Relaxed structures: TaNbP2

A uniaxial stress strained TaNbP2 along [010]. Positive strain is tensile. Indices refer to the conventional cell of the ordered crystal (Imm2). On the tetragonal axes of the simpler crystal in which Nb and Ta aren't told apart, [010] is of the type <100>. The atoms and the rest of the lattice relaxed, so that the only stress is the imposed one.

TaNbP2 (Imm2), relaxed in WC (SIESTA):
{"group": "Imm2", "cell": {"a": 3.315, "b": 3.328, "c": 11.333}, "sites": [["Nb", "2a", 0, 0, 0.7501], ["P", "2a", 0, 0, 0.3331], ["P", "2b", 0, 0.5, 0.0823], ["Ta", "2b", 0, 0.5, 0.4997]]}

TaNbP2 (Imm2), +1.5% uniaxial strain along [010], relaxed in r2SCAN (VASP):
{"group": "Imm2", "cell": {"a": 3.307, "b": 3.386, "c": 11.379}, "sites": [["Nb", "2a", 0, 0, 0.7504], ["P", "2a", 0, 0, 0.3334], ["P", "2b", 0, 0.5, 0.0821], ["Ta", "2b", 0, 0.5, 0.4995]]}

TaNbP2 (Imm2), +1.5% uniaxial strain along [010], relaxed in PBEsol (GPAW):
{"group": "Imm2", "cell": {"a": 3.291, "b": 3.372, "c": 11.246}, "sites": [["Nb", "2b", 0, 0.5, 0.7506], ["P", "2a", 0, 0, 0.0821], ["P", "2b", 0, 0.5, 0.3327], ["Ta", "2a", 0, 0, 0.4998]]}

TaNbP2 (Imm2), +1.5% uniaxial strain along [010], relaxed in LDA (VASP):
{"group": "Imm2", "cell": {"a": 3.278, "b": 3.356, "c": 11.195}, "sites": [["Nb", "2b", 0, 0.5, 0.7506], ["P", "2a", 0, 0, 0.0819], ["P", "2b", 0, 0.5, 0.3328], ["Ta", "2a", 0, 0, 0.4999]]}

TaNbP2 (Imm2), +1.5% uniaxial strain along [010], relaxed in WC (SIESTA):
{"group": "Imm2", "cell": {"a": 3.297, "b": 3.378, "c": 11.282}, "sites": [["Nb", "2b", 0, 0.5, 0.7506], ["P", "2a", 0, 0, 0.0818], ["P", "2b", 0, 0.5, 0.3332], ["Ta", "2a", 0, 0, 0.4997]]}

TaNbP2 (Imm2), +3% uniaxial strain along [010], relaxed in r2SCAN (VASP):
{"group": "Imm2", "cell": {"a": 3.289, "b": 3.436, "c": 11.337}, "sites": [["Nb", "2b", 0, 0.5, 0.7507], ["P", "2a", 0, 0, 0.0816], ["P", "2b", 0, 0.5, 0.3335], ["Ta", "2a", 0, 0, 0.4994]]}

TaNbP2 (Imm2), +3% uniaxial strain along [010], relaxed in PBEsol (GPAW):
{"group": "Imm2", "cell": {"a": 3.274, "b": 3.422, "c": 11.19}, "sites": [["Nb", "2b", 0, 0.5, 0.7511], ["P", "2a", 0, 0, 0.0815], ["P", "2b", 0, 0.5, 0.3328], ["Ta", "2a", 0, 0, 0.4999]]}

TaNbP2 (Imm2), +3% uniaxial strain along [010], relaxed in LDA (VASP):
{"group": "Imm2", "cell": {"a": 3.26, "b": 3.406, "c": 11.145}, "sites": [["Nb", "2a", 0, 0, 0.7511], ["P", "2a", 0, 0, 0.3329], ["P", "2b", 0, 0.5, 0.0813], ["Ta", "2b", 0, 0.5, 0.4999]]}

TaNbP2 (Imm2), +3% uniaxial strain along [010], relaxed in WC (SIESTA):
{"group": "Imm2", "cell": {"a": 3.281, "b": 3.427, "c": 11.222}, "sites": [["Nb", "2b", 0, 0.5, 0.751], ["P", "2a", 0, 0, 0.0812], ["P", "2b", 0, 0.5, 0.3332], ["Ta", "2a", 0, 0, 0.4998]]}

TaNbP2 (Imm2), +4.5% uniaxial strain along [010], relaxed in r2SCAN (VASP):
{"group": "Imm2", "cell": {"a": 3.273, "b": 3.486, "c": 11.291}, "sites": [["Nb", "2a", 0, 0, 0.7511], ["P", "2a", 0, 0, 0.3336], ["P", "2b", 0, 0.5, 0.0812], ["Ta", "2b", 0, 0.5, 0.4994]]}

TaNbP2 (Imm2), +4.5% uniaxial strain along [010], relaxed in PBEsol (GPAW):
{"group": "Imm2", "cell": {"a": 3.255, "b": 3.472, "c": 11.154}, "sites": [["Nb", "2a", 0, 0, 0.7515], ["P", "2a", 0, 0, 0.333], ["P", "2b", 0, 0.5, 0.081], ["Ta", "2b", 0, 0.5, 0.4998]]}

TaNbP2 (Imm2), +4.5% uniaxial strain along [010], relaxed in LDA (VASP):
{"group": "Imm2", "cell": {"a": 3.242, "b": 3.456, "c": 11.102}, "sites": [["Nb", "2a", 0, 0, 0.7516], ["P", "2a", 0, 0, 0.3331], ["P", "2b", 0, 0.5, 0.0808], ["Ta", "2b", 0, 0.5, 0.4998]]}

TaNbP2 (Imm2), +4.5% uniaxial strain along [010], relaxed in WC (SIESTA):
{"group": "Imm2", "cell": {"a": 3.263, "b": 3.477, "c": 11.184}, "sites": [["Nb", "2a", 0, 0, 0.7515], ["P", "2a", 0, 0, 0.3334], ["P", "2b", 0, 0.5, 0.0806], ["Ta", "2b", 0, 0.5, 0.4997]]}

TaNbP2 (Imm2), +4.5% uniaxial strain along [010], other dimensions held, relaxed in r2SCAN (VASP):
{"group": "Imm2", "cell": {"a": 3.324, "b": 3.486, "c": 11.429}, "sites": [["Nb", "2b", 0, 0.5, 0.7508], ["P", "2a", 0, 0, 0.0816], ["P", "2b", 0, 0.5, 0.3336], ["Ta", "2a", 0, 0, 0.4993]]}

TaNbP2 (Imm2), +4.5% uniaxial strain along [010], other dimensions held, relaxed in PBEsol (GPAW):
{"group": "Imm2", "cell": {"a": 3.308, "b": 3.472, "c": 11.299}, "sites": [["Nb", "2b", 0, 0.5, 0.7511], ["P", "2a", 0, 0, 0.0814], ["P", "2b", 0, 0.5, 0.333], ["Ta", "2a", 0, 0, 0.4997]]}

TaNbP2 (Imm2), +4.5% uniaxial strain along [010], other dimensions held, relaxed in LDA (VASP):
{"group": "Imm2", "cell": {"a": 3.295, "b": 3.456, "c": 11.246}, "sites": [["Nb", "2b", 0, 0.5, 0.7511], ["P", "2a", 0, 0, 0.0813], ["P", "2b", 0, 0.5, 0.3331], ["Ta", "2a", 0, 0, 0.4998]]}

TaNbP2 (Imm2), +4.5% uniaxial strain along [010], other dimensions held, relaxed in WC (SIESTA):
{"group": "Imm2", "cell": {"a": 3.315, "b": 3.477, "c": 11.332}, "sites": [["Nb", "2b", 0, 0.5, 0.7511], ["P", "2a", 0, 0, 0.0811], ["P", "2b", 0, 0.5, 0.3334], ["Ta", "2a", 0, 0, 0.4996]]}
